Computed properties of LaIrSiN (P4/nmm)

The starting structure is a calculated one from the Alexandria database (agm005209362).

Method
Our DFT code relaxed the cell in r2SCAN, with our DFT code's soft PAW datasets, plane waves to 500 eV, Gaussian smearing of 0.1 eV. A copy was also relaxed with the hybrid HSE06 (our DFT code) and PBEsol (our DFT code).

Computing times, on virtual CPUs of a shared Intel Xeon server
Method | k-points | One run
r2SCAN (our DFT code) | 9×9×5 | 90 s on 1 CPU
PBEsol (our DFT code) | 9×9×5 | 46 s on 1 CPU
LAK (VASP) | 9×9×5 | not given
OFR2 (VASP) | 9×9×5 | not given
HSEsol (our DFT code) | 7×7×4 | 2.3 min on 2 CPUs
HSE06 (our DFT code) | 7×7×4 | 2.3 min on 2 CPUs
One run is the wall time to compute the 8-atom cell from scratch, at fixed geometry with those k-points, plus any analysis of its bands, orbitals and charges, which differs between methods.

The resistivity is only the part that phonons cause in a perfect, ordered crystal, by the Boltzmann equation with harmonic phonons and no thermal expansion. In tests, half of 74 compounds measured 1.1 to 2 times r2SCAN's value, or 1.2 to 2.1 times PBEsol's, in part from their defects. A quarter measured more, carbides often several times as much, and a few about a third less than was computed. Spin-orbit coupling is left out, and can matter with Ir: in tests with Ta, W, Re, Ir and Pt, leaving it out put the resistivity 4 to 36% low. The mean over directions is the inverse of the mean conductivity, and is near a polycrystal's value. HSE06 tends to make a metal's bands too wide and its moments too large, so a GGA is often nearer to measurement.

Properties
Formation energy (eV/atom): r2SCAN gives −1.412, HSE06 gives −1.387, PBEsol gives −1.307
Volume per atom (Å³): r2SCAN gives 16.58, HSE06 gives 16.40, PBEsol gives 16.27
Resistivity from phonons at 300 K (mean over directions), in μΩ cm: r2SCAN gives 36.5, PBEsol gives 36.3
Bulk modulus (GPa): PBEsol gives 175

It has no band gap in r2SCAN. It has none in HSEsol or HSE06 either.

Stability
At 0 K, r2SCAN finds no imaginary vibration in a supercell of 144 atoms.

Structure
The crystal is tetragonal (P4/nmm). Its primitive cell in fractional coordinates:
a, b, c = 4.019, 4.019, 8.213 Å; α, β, γ = 90°, 90°, 90°
N 0.5 0 0.6341
N 0 0.5 0.3659
Si 0.5 0 0.8469
Si 0 0.5 0.1531
La 0.5 0 0.3385
La 0 0.5 0.6615
Ir 0 0 0
Ir 0.5 0.5 0